Relaxed structures: Ta2Nb2AsP3

The amount of Si in Ta2Nb2AsP3 was varied, by putting it in place of one P atom (next to 4 Nb and 2 Ta) in cells of 32 and 16 atoms. In each cell the atoms and the lattice relaxed.

Si substituting for P (next to 4 Nb and 2 Ta) in Ta2Nb2AsP3 (C2), 8.33% Si, relaxed in r2SCAN (VASP):
32
Lattice="2.4417 5.741 -4.7666 2.4417 -5.741 -4.7666 -9.5304 0 0.007" pbc="T T T"
Nb -4.648 -0.034 -7.149
Nb 0.06 -0.034 -7.142
P -2.294 0.948 -7.146
Si 2.471 0.94 -7.149
Ta -1.086 -2.854 -5.976
Ta -5.853 -2.849 -5.974
P 1.279 -1.909 -5.96
Ta -3.481 2.888 -5.98
Ta 1.28 2.914 -5.969
P -3.483 -1.933 -5.942
P -5.88 3.811 -5.947
P -1.123 3.814 -5.948
As -7.089 -4.772 -4.758
As -2.309 -4.783 -4.751
Nb -2.327 -0.022 -4.762
As -4.72 0.958 -4.774
As 0.059 0.969 -4.767
Nb -4.703 5.719 -4.762
Nb -7.096 -0.031 -4.729
Ta 1.221 -2.827 -3.562
P -5.907 -1.927 -3.577
P -1.15 -1.93 -3.577
Ta -1.176 2.892 -3.55
P -3.546 3.808 -3.583
P 1.221 3.832 -3.571
Ta -3.548 -2.853 -3.544
Ta -5.943 2.887 -3.549
Nb -4.736 -0.024 -2.379
Nb 0.03 -0.025 -2.382
P -7.117 0.949 -2.368
P -2.354 0.949 -2.39
Nb -2.375 -0.031 -0.029

Si substituting for P (next to 4 Nb and 2 Ta) in Ta2Nb2AsP3 (C2), 8.33% Si, relaxed in PBE (VASP):
32
Lattice="2.4548 5.7402 -4.7858 2.4548 -5.7402 -4.7858 -9.5647 0 0.0155" pbc="T T T"
Nb -4.655 -0.034 -7.17
Nb 0.064 -0.034 -7.168
P -2.296 0.942 -7.169
Si 2.487 0.934 -7.177
Ta -1.083 -2.851 -5.998
Ta -5.867 -2.845 -5.992
P -3.489 -1.933 -5.958
P 1.291 -1.908 -5.981
Ta -3.487 2.89 -6
Ta 1.291 2.917 -5.993
P -5.895 3.811 -5.962
P -1.12 3.813 -5.967
As -7.11 -4.773 -4.768
As -2.313 -4.785 -4.766
Nb -2.331 -0.02 -4.778
As -4.733 0.955 -4.787
As 0.064 0.967 -4.784
Nb -4.715 5.72 -4.774
Nb -7.117 -0.03 -4.736
Ta -3.559 -2.85 -3.552
Ta 1.228 -2.823 -3.575
P -5.926 -1.927 -3.585
P -1.152 -1.929 -3.591
Ta -5.964 2.889 -3.554
Ta -1.179 2.895 -3.56
P -3.558 3.807 -3.594
P 1.227 3.832 -3.586
Nb -4.751 -0.023 -2.383
Nb 0.032 -0.023 -2.391
P -7.141 0.943 -2.369
P -2.36 0.943 -2.397
Nb -2.384 -0.03 -0.03

Si substituting for P (next to 4 Nb and 2 Ta) in Ta2Nb2AsP3 (C2), 16.7% Si, relaxed in r2SCAN (VASP):
16
Lattice="2.388 -5.7377 -0.0077 -4.7048 0 -4.7599 4.846 -0.0004 -4.7895" pbc="T T T"
Ta 1.3 -2.833 -8.349
Si 0.107 -4.798 -7.164
Nb 0.133 -0.034 -7.166
Ta 3.697 -2.854 -6
Ta -1.092 -2.832 -5.979
P 1.286 -1.943 -5.968
As -2.319 -4.769 -4.766
As 2.46 -4.783 -4.783
Nb 2.462 -0.032 -4.809
Nb -2.321 -0.025 -4.74
Ta 1.223 -2.853 -3.562
P -1.143 -1.928 -3.58
P 3.628 -1.919 -3.594
P 0.035 -4.785 -2.386
Nb 0.008 -0.027 -2.384
P 1.216 -1.905 -1.198

Si substituting for P (next to 4 Nb and 2 Ta) in Ta2Nb2AsP3 (C2), 16.7% Si, relaxed in PBE (VASP):
16
Lattice="2.3969 -5.7371 -0.0112 -4.7147 0.0003 -4.7699 4.871 -0.0004 -4.8143" pbc="T T T"
Ta 1.317 -2.829 -8.381
Si 0.118 -4.803 -7.19
Nb 0.147 -0.034 -7.192
Ta 3.722 -2.851 -6.029
Ta -1.086 -2.828 -5.999
P 1.302 -1.944 -5.991
As -2.32 -4.77 -4.78
As 2.477 -4.785 -4.804
Nb -2.323 -0.022 -4.75
Nb 2.478 -0.031 -4.833
Ta 1.231 -2.849 -3.574
P -1.143 -1.928 -3.593
P 3.646 -1.919 -3.614
P 0.039 -4.79 -2.394
Nb 0.009 -0.027 -2.392
P 1.224 -1.903 -1.203
